Relaxed structures: MgNi2Sb

In MgNi2Sb, every Mg atom was replaced by Li, Mn or Zn. Each began in the structure of MgNi2Sb, and the atoms and the lattice relaxed within its symmetry.

MgNi2Sb (Fm-3m), relaxed in optB88-vdW (VASP):
{"group": "Fm-3m", "cell": {"a": 6.183}, "sites": [["Mg", "4a", 0, 0, 0], ["Ni", "8c", 0.25, 0.25, 0.25], ["Sb", "4b", 0, 0, 0.5]]}

MgNi2Sb (Fm-3m), relaxed in OFR2 (VASP):
{"group": "Fm-3m", "cell": {"a": 6.09}, "sites": [["Mg", "4a", 0, 0, 0], ["Ni", "8c", 0.25, 0.25, 0.25], ["Sb", "4b", 0, 0, 0.5]]}

LiNi2Sb (Fm-3m), relaxed in r2SCAN (our DFT code):
{"group": "Fm-3m", "cell": {"a": 5.933}, "sites": [["Li", "4a", 0, 0, 0], ["Ni", "8c", 0.25, 0.25, 0.25], ["Sb", "4b", 0, 0, 0.5]]}

LiNi2Sb (Fm-3m), relaxed in PBEsol (our DFT code):
{"group": "Fm-3m", "cell": {"a": 5.904}, "sites": [["Li", "4a", 0, 0, 0], ["Ni", "8c", 0.25, 0.25, 0.25], ["Sb", "4b", 0, 0, 0.5]]}

LiNi2Sb (Fm-3m), relaxed in OFR2 (VASP):
{"group": "Fm-3m", "cell": {"a": 5.916}, "sites": [["Li", "4a", 0, 0, 0], ["Ni", "8c", 0.25, 0.25, 0.25], ["Sb", "4b", 0, 0, 0.5]]}

LiNi2Sb (Fm-3m), relaxed in HSE06 (our DFT code):
{"group": "Fm-3m", "cell": {"a": 5.918}, "sites": [["Li", "4a", 0, 0, 0], ["Ni", "8c", 0.25, 0.25, 0.25], ["Sb", "4b", 0, 0, 0.5]]}

MnNi2Sb (Fm-3m), spin-polarized, relaxed in r2SCAN (our DFT code):
{"group": "Fm-3m", "cell": {"a": 6.028}, "sites": [["Mn", "4a", 0, 0, 0], ["Ni", "8c", 0.25, 0.25, 0.25], ["Sb", "4b", 0, 0, 0.5]]}

MnNi2Sb (Fm-3m), spin-polarized, relaxed in OFR2 (VASP):
{"group": "Fm-3m", "cell": {"a": 5.985}, "sites": [["Mn", "4a", 0, 0, 0], ["Ni", "8c", 0.25, 0.25, 0.25], ["Sb", "4b", 0, 0, 0.5]]}

MnNi2Sb (Fm-3m), spin-polarized, relaxed in HSE06 (our DFT code):
{"group": "Fm-3m", "cell": {"a": 6.059}, "sites": [["Mn", "4a", 0, 0, 0], ["Ni", "8c", 0.25, 0.25, 0.25], ["Sb", "4b", 0, 0, 0.5]]}

ZnNi2Sb (Fm-3m), relaxed in optB88-vdW (VASP):
{"group": "Fm-3m", "cell": {"a": 6.111}, "sites": [["Ni", "8c", 0.25, 0.25, 0.25], ["Sb", "4b", 0, 0, 0.5], ["Zn", "4a", 0, 0, 0]]}

ZnNi2Sb (Fm-3m), relaxed in OFR2 (VASP):
{"group": "Fm-3m", "cell": {"a": 6.003}, "sites": [["Ni", "8c", 0.25, 0.25, 0.25], ["Sb", "4b", 0, 0, 0.5], ["Zn", "4a", 0, 0, 0]]}

ZnNi2Sb (Fm-3m), held on the lattice of MgNi2Sb, spin-polarized, relaxed in r2SCAN (our DFT code):
{"group": "Fm-3m", "cell": {"a": 6.111}, "sites": [["Ni", "8c", 0.25, 0.25, 0.25], ["Sb", "4b", 0, 0, 0.5], ["Zn", "4a", 0, 0, 0]]}

ZnNi2Sb (Fm-3m), held on the lattice of MgNi2Sb, spin-polarized, relaxed in PBEsol (our DFT code):
{"group": "Fm-3m", "cell": {"a": 6.094}, "sites": [["Ni", "8c", 0.25, 0.25, 0.25], ["Sb", "4b", 0, 0, 0.5], ["Zn", "4a", 0, 0, 0]]}

ZnNi2Sb (Fm-3m), held on the lattice of MgNi2Sb, spin-polarized, relaxed in OFR2 (VASP):
{"group": "Fm-3m", "cell": {"a": 6.091}, "sites": [["Ni", "8c", 0.25, 0.25, 0.25], ["Sb", "4b", 0, 0, 0.5], ["Zn", "4a", 0, 0, 0]]}
